Relaxed structures: Hg3ZnSeTe3

Biaxial strain was applied to Hg3ZnSeTe3 in the (001) plane. Positive strain is tensile. Indices refer to the conventional cell of the ordered crystal (Pmm2). The atoms and the rest of the lattice relaxed, so that the only stress is the imposed one.

Hg3ZnSeTe3 (Pmm2), relaxed in GAM (VASP):
{"group": "Pmm2", "cell": {"a": 4.654, "b": 9.301, "c": 6.598}, "sites": [["Hg", "1d", 0.5, 0.5, 0.4773], ["Hg", "2g", 0, 0.2492, 0.0073], ["Se", "1b", 0, 0.5, 0.2395], ["Te", "1a", 0, 0, 0.2809], ["Te", "2h", 0.5, 0.2438, 0.7384], ["Zn", "1c", 0.5, 0, 0.5109]]}

Hg3ZnSeTe3 (Pmm2), relaxed in r2SCAN+D4 (our DFT code):
{"group": "Pmm2", "cell": {"a": 4.473, "b": 8.948, "c": 6.348}, "sites": [["Hg", "1d", 0.5, 0.5, 0.4755], ["Hg", "2g", 0, 0.2491, 0.0083], ["Se", "1b", 0, 0.5, 0.2395], ["Te", "1a", 0, 0, 0.2814], ["Te", "2h", 0.5, 0.2448, 0.7385], ["Zn", "1c", 0.5, 0, 0.5101]]}

Hg3ZnSeTe3 (Pmm2), relaxed in HISS (our DFT code):
{"group": "Pmm2", "cell": {"a": 4.472, "b": 8.905, "c": 6.315}, "sites": [["Hg", "1d", 0.5, 0.5, 0.4786], ["Hg", "2g", 0, 0.251, 0.0069], ["Se", "1b", 0, 0.5, 0.2424], ["Te", "1a", 0, 0, 0.277], ["Te", "2h", 0.5, 0.2453, 0.7406], ["Zn", "1c", 0.5, 0, 0.5071]]}

Hg3ZnSeTe3 (Pmm2), relaxed in rev-vdW-DF2 (CP2K):
{"group": "Pmm2", "cell": {"a": 4.554, "b": 9.109, "c": 6.45}, "sites": [["Hg", "1d", 0.5, 0.5, 0.4749], ["Hg", "2g", 0, 0.2502, 0.009], ["Se", "1b", 0, 0.5, 0.2402], ["Te", "1a", 0, 0, 0.2815], ["Te", "2h", 0.5, 0.2444, 0.7382], ["Zn", "1c", 0.5, 0, 0.5092]]}

Hg3ZnSeTe3 (Pmm2), +0.8% biaxial strain in the (001) plane, relaxed in r2SCAN (our DFT code):
{"group": "Pmm2", "cell": {"a": 4.528, "b": 9.058, "c": 6.305}, "sites": [["Hg", "1d", 0.5, 0.5, 0.4756], ["Hg", "2g", 0, 0.2496, 0.0083], ["Se", "1b", 0, 0.5, 0.2398], ["Te", "1a", 0, 0, 0.2811], ["Te", "2h", 0.5, 0.2446, 0.7385], ["Zn", "1c", 0.5, 0, 0.51]]}

Hg3ZnSeTe3 (Pmm2), +0.8% biaxial strain in the (001) plane, relaxed in PBEsol (our DFT code):
{"group": "Pmm2", "cell": {"a": 4.492, "b": 8.985, "c": 6.238}, "sites": [["Hg", "1d", 0.5, 0.5, 0.4762], ["Hg", "2g", 0, 0.2501, 0.0082], ["Se", "1b", 0, 0.5, 0.2404], ["Te", "1a", 0, 0, 0.2802], ["Te", "2h", 0.5, 0.2447, 0.7387], ["Zn", "1c", 0.5, 0, 0.5093]]}

Hg3ZnSeTe3 (Pmm2), +0.8% biaxial strain in the (001) plane, relaxed in GAM (VASP):
{"group": "Pmm2", "cell": {"a": 4.692, "b": 9.375, "c": 6.534}, "sites": [["Hg", "1d", 0.5, 0.5, 0.4777], ["Hg", "2g", 0, 0.2496, 0.0073], ["Se", "1b", 0, 0.5, 0.2398], ["Te", "1a", 0, 0, 0.2806], ["Te", "2h", 0.5, 0.2436, 0.7384], ["Zn", "1c", 0.5, 0, 0.5104]]}

Hg3ZnSeTe3 (Pmm2), +0.8% biaxial strain in the (001) plane, relaxed in r2SCAN+D4 (our DFT code):
{"group": "Pmm2", "cell": {"a": 4.509, "b": 9.02, "c": 6.277}, "sites": [["Hg", "1d", 0.5, 0.5, 0.4755], ["Hg", "2g", 0, 0.2494, 0.0083], ["Se", "1b", 0, 0.5, 0.2397], ["Te", "1a", 0, 0, 0.2813], ["Te", "2h", 0.5, 0.2446, 0.7384], ["Zn", "1c", 0.5, 0, 0.51]]}

Hg3ZnSeTe3 (Pmm2), +0.8% biaxial strain in the (001) plane, relaxed in HISS (our DFT code):
{"group": "Pmm2", "cell": {"a": 4.51, "b": 8.976, "c": 6.254}, "sites": [["Hg", "1d", 0.5, 0.5, 0.4777], ["Hg", "2g", 0, 0.2509, 0.0067], ["Se", "1b", 0, 0.5, 0.2424], ["Te", "1a", 0, 0, 0.2776], ["Te", "2h", 0.5, 0.2455, 0.7406], ["Zn", "1c", 0.5, 0, 0.5076]]}

Hg3ZnSeTe3 (Pmm2), +0.8% biaxial strain in the (001) plane, relaxed in rev-vdW-DF2 (CP2K):
{"group": "Pmm2", "cell": {"a": 4.592, "b": 9.185, "c": 6.373}, "sites": [["Hg", "1d", 0.5, 0.5, 0.4765], ["Hg", "2g", 0, 0.2513, 0.0091], ["Se", "1b", 0, 0.5, 0.2414], ["Te", "1a", 0, 0, 0.2805], ["Te", "2h", 0.5, 0.2438, 0.7382], ["Zn", "1c", 0.5, 0, 0.5072]]}

Hg3ZnSeTe3 (Pmm2), +1.6% biaxial strain in the (001) plane, relaxed in r2SCAN (our DFT code):
{"group": "Pmm2", "cell": {"a": 4.564, "b": 9.13, "c": 6.232}, "sites": [["Hg", "1d", 0.5, 0.5, 0.4758], ["Hg", "2g", 0, 0.2501, 0.0083], ["Se", "1b", 0, 0.5, 0.2401], ["Te", "1a", 0, 0, 0.2807], ["Te", "2h", 0.5, 0.2444, 0.7385], ["Zn", "1c", 0.5, 0, 0.5097]]}

Hg3ZnSeTe3 (Pmm2), +1.6% biaxial strain in the (001) plane, relaxed in PBEsol (our DFT code):
{"group": "Pmm2", "cell": {"a": 4.528, "b": 9.056, "c": 6.165}, "sites": [["Hg", "1d", 0.5, 0.5, 0.4763], ["Hg", "2g", 0, 0.2505, 0.0082], ["Se", "1b", 0, 0.5, 0.2406], ["Te", "1a", 0, 0, 0.28], ["Te", "2h", 0.5, 0.2446, 0.7387], ["Zn", "1c", 0.5, 0, 0.5091]]}

Hg3ZnSeTe3 (Pmm2), +1.6% biaxial strain in the (001) plane, relaxed in GAM (VASP):
{"group": "Pmm2", "cell": {"a": 4.729, "b": 9.449, "c": 6.468}, "sites": [["Hg", "1d", 0.5, 0.5, 0.4779], ["Hg", "2g", 0, 0.25, 0.0072], ["Se", "1b", 0, 0.5, 0.2401], ["Te", "1a", 0, 0, 0.2804], ["Te", "2h", 0.5, 0.2434, 0.7385], ["Zn", "1c", 0.5, 0, 0.5101]]}

Hg3ZnSeTe3 (Pmm2), +1.6% biaxial strain in the (001) plane, relaxed in r2SCAN+D4 (our DFT code):
{"group": "Pmm2", "cell": {"a": 4.545, "b": 9.091, "c": 6.203}, "sites": [["Hg", "1d", 0.5, 0.5, 0.4758], ["Hg", "2g", 0, 0.2499, 0.0084], ["Se", "1b", 0, 0.5, 0.24], ["Te", "1a", 0, 0, 0.281], ["Te", "2h", 0.5, 0.2444, 0.7384], ["Zn", "1c", 0.5, 0, 0.5096]]}

Hg3ZnSeTe3 (Pmm2), +1.6% biaxial strain in the (001) plane, relaxed in HISS (our DFT code):
{"group": "Pmm2", "cell": {"a": 4.546, "b": 9.047, "c": 6.194}, "sites": [["Hg", "1d", 0.5, 0.5, 0.4774], ["Hg", "2g", 0, 0.251, 0.0068], ["Se", "1b", 0, 0.5, 0.2424], ["Te", "1a", 0, 0, 0.2778], ["Te", "2h", 0.5, 0.2455, 0.7404], ["Zn", "1c", 0.5, 0, 0.508]]}

Hg3ZnSeTe3 (Pmm2), +1.6% biaxial strain in the (001) plane, relaxed in rev-vdW-DF2 (CP2K):
{"group": "Pmm2", "cell": {"a": 4.629, "b": 9.258, "c": 6.296}, "sites": [["Hg", "1d", 0.5, 0.5, 0.4773], ["Hg", "2g", 0, 0.252, 0.009], ["Se", "1b", 0, 0.5, 0.2422], ["Te", "1a", 0, 0, 0.2797], ["Te", "2h", 0.5, 0.2435, 0.7382], ["Zn", "1c", 0.5, 0, 0.5063]]}

Hg3ZnSeTe3 (Pmm2), +2.4% biaxial strain in the (001) plane, relaxed in r2SCAN (our DFT code):
{"group": "Pmm2", "cell": {"a": 4.6, "b": 9.201, "c": 6.16}, "sites": [["Hg", "1d", 0.5, 0.5, 0.4757], ["Hg", "2g", 0, 0.2504, 0.0084], ["Se", "1b", 0, 0.5, 0.2403], ["Te", "1a", 0, 0, 0.2807], ["Te", "2h", 0.5, 0.2443, 0.7385], ["Zn", "1c", 0.5, 0, 0.5097]]}

Hg3ZnSeTe3 (Pmm2), +2.4% biaxial strain in the (001) plane, relaxed in PBEsol (our DFT code):
{"group": "Pmm2", "cell": {"a": 4.564, "b": 9.127, "c": 6.093}, "sites": [["Hg", "1d", 0.5, 0.5, 0.4762], ["Hg", "2g", 0, 0.2509, 0.0082], ["Se", "1b", 0, 0.5, 0.2408], ["Te", "1a", 0, 0, 0.28], ["Te", "2h", 0.5, 0.2445, 0.7388], ["Zn", "1c", 0.5, 0, 0.5091]]}

Hg3ZnSeTe3 (Pmm2), +2.4% biaxial strain in the (001) plane, relaxed in GAM (VASP):
{"group": "Pmm2", "cell": {"a": 4.766, "b": 9.524, "c": 6.403}, "sites": [["Hg", "1d", 0.5, 0.5, 0.4779], ["Hg", "2g", 0, 0.2503, 0.0072], ["Se", "1b", 0, 0.5, 0.2403], ["Te", "1a", 0, 0, 0.2803], ["Te", "2h", 0.5, 0.2433, 0.7386], ["Zn", "1c", 0.5, 0, 0.51]]}

Hg3ZnSeTe3 (Pmm2), +2.4% biaxial strain in the (001) plane, relaxed in r2SCAN+D4 (our DFT code):
{"group": "Pmm2", "cell": {"a": 4.58, "b": 9.163, "c": 6.13}, "sites": [["Hg", "1d", 0.5, 0.5, 0.4757], ["Hg", "2g", 0, 0.2502, 0.0084], ["Se", "1b", 0, 0.5, 0.2402], ["Te", "1a", 0, 0, 0.2809], ["Te", "2h", 0.5, 0.2443, 0.7384], ["Zn", "1c", 0.5, 0, 0.5096]]}

Hg3ZnSeTe3 (Pmm2), +2.4% biaxial strain in the (001) plane, relaxed in HISS (our DFT code):
{"group": "Pmm2", "cell": {"a": 4.582, "b": 9.118, "c": 6.129}, "sites": [["Hg", "1d", 0.5, 0.5, 0.4775], ["Hg", "2g", 0, 0.2513, 0.0069], ["Se", "1b", 0, 0.5, 0.2425], ["Te", "1a", 0, 0, 0.2778], ["Te", "2h", 0.5, 0.2454, 0.7403], ["Zn", "1c", 0.5, 0, 0.5079]]}

Hg3ZnSeTe3 (Pmm2), +2.4% biaxial strain in the (001) plane, relaxed in rev-vdW-DF2 (CP2K):
{"group": "Pmm2", "cell": {"a": 4.665, "b": 9.331, "c": 6.22}, "sites": [["Hg", "1d", 0.5, 0.5, 0.4772], ["Hg", "2g", 0, 0.2523, 0.0091], ["Se", "1b", 0, 0.5, 0.2424], ["Te", "1a", 0, 0, 0.2796], ["Te", "2h", 0.5, 0.2434, 0.7382], ["Zn", "1c", 0.5, 0, 0.5062]]}

Hg3ZnSeTe3 (Pmm2), +2.4% biaxial strain in the (001) plane, other dimensions held, relaxed in r2SCAN (our DFT code):
{"group": "Pmm2", "cell": {"a": 4.6, "b": 9.201, "c": 6.374}, "sites": [["Hg", "1d", 0.5, 0.5, 0.4761], ["Hg", "2g", 0, 0.2503, 0.0081], ["Se", "1b", 0, 0.5, 0.2402], ["Te", "1a", 0, 0, 0.2801], ["Te", "2h", 0.5, 0.2443, 0.7386], ["Zn", "1c", 0.5, 0, 0.5101]]}

Hg3ZnSeTe3 (Pmm2), +2.4% biaxial strain in the (001) plane, other dimensions held, relaxed in PBEsol (our DFT code):
{"group": "Pmm2", "cell": {"a": 4.564, "b": 9.127, "c": 6.308}, "sites": [["Hg", "1d", 0.5, 0.5, 0.4769], ["Hg", "2g", 0, 0.2508, 0.008], ["Se", "1b", 0, 0.5, 0.2409], ["Te", "1a", 0, 0, 0.279], ["Te", "2h", 0.5, 0.2446, 0.739], ["Zn", "1c", 0.5, 0, 0.5093]]}

Hg3ZnSeTe3 (Pmm2), +2.4% biaxial strain in the (001) plane, other dimensions held, relaxed in GAM (VASP):
{"group": "Pmm2", "cell": {"a": 4.766, "b": 9.524, "c": 6.598}, "sites": [["Hg", "1d", 0.5, 0.5, 0.477], ["Hg", "2g", 0, 0.2498, 0.0072], ["Se", "1b", 0, 0.5, 0.2396], ["Te", "1a", 0, 0, 0.2804], ["Te", "2h", 0.5, 0.2435, 0.7385], ["Zn", "1c", 0.5, 0, 0.5116]]}

Hg3ZnSeTe3 (Pmm2), +2.4% biaxial strain in the (001) plane, other dimensions held, relaxed in r2SCAN+D4 (our DFT code):
{"group": "Pmm2", "cell": {"a": 4.58, "b": 9.163, "c": 6.348}, "sites": [["Hg", "1d", 0.5, 0.5, 0.4761], ["Hg", "2g", 0, 0.2501, 0.0081], ["Se", "1b", 0, 0.5, 0.2402], ["Te", "1a", 0, 0, 0.2803], ["Te", "2h", 0.5, 0.2444, 0.7386], ["Zn", "1c", 0.5, 0, 0.51]]}

Hg3ZnSeTe3 (Pmm2), +2.4% biaxial strain in the (001) plane, other dimensions held, relaxed in HISS (our DFT code):
{"group": "Pmm2", "cell": {"a": 4.582, "b": 9.118, "c": 6.312}, "sites": [["Hg", "1d", 0.5, 0.5, 0.479], ["Hg", "2g", 0, 0.2517, 0.0067], ["Se", "1b", 0, 0.5, 0.2427], ["Te", "1a", 0, 0, 0.2762], ["Te", "2h", 0.5, 0.2454, 0.7406], ["Zn", "1c", 0.5, 0, 0.5074]]}

Hg3ZnSeTe3 (Pmm2), +2.4% biaxial strain in the (001) plane, other dimensions held, relaxed in rev-vdW-DF2 (CP2K):
{"group": "Pmm2", "cell": {"a": 4.665, "b": 9.331, "c": 6.446}, "sites": [["Hg", "1d", 0.5, 0.5, 0.4769], ["Hg", "2g", 0, 0.2519, 0.0089], ["Se", "1b", 0, 0.5, 0.2417], ["Te", "1a", 0, 0, 0.2796], ["Te", "2h", 0.5, 0.2437, 0.7384], ["Zn", "1c", 0.5, 0, 0.5075]]}
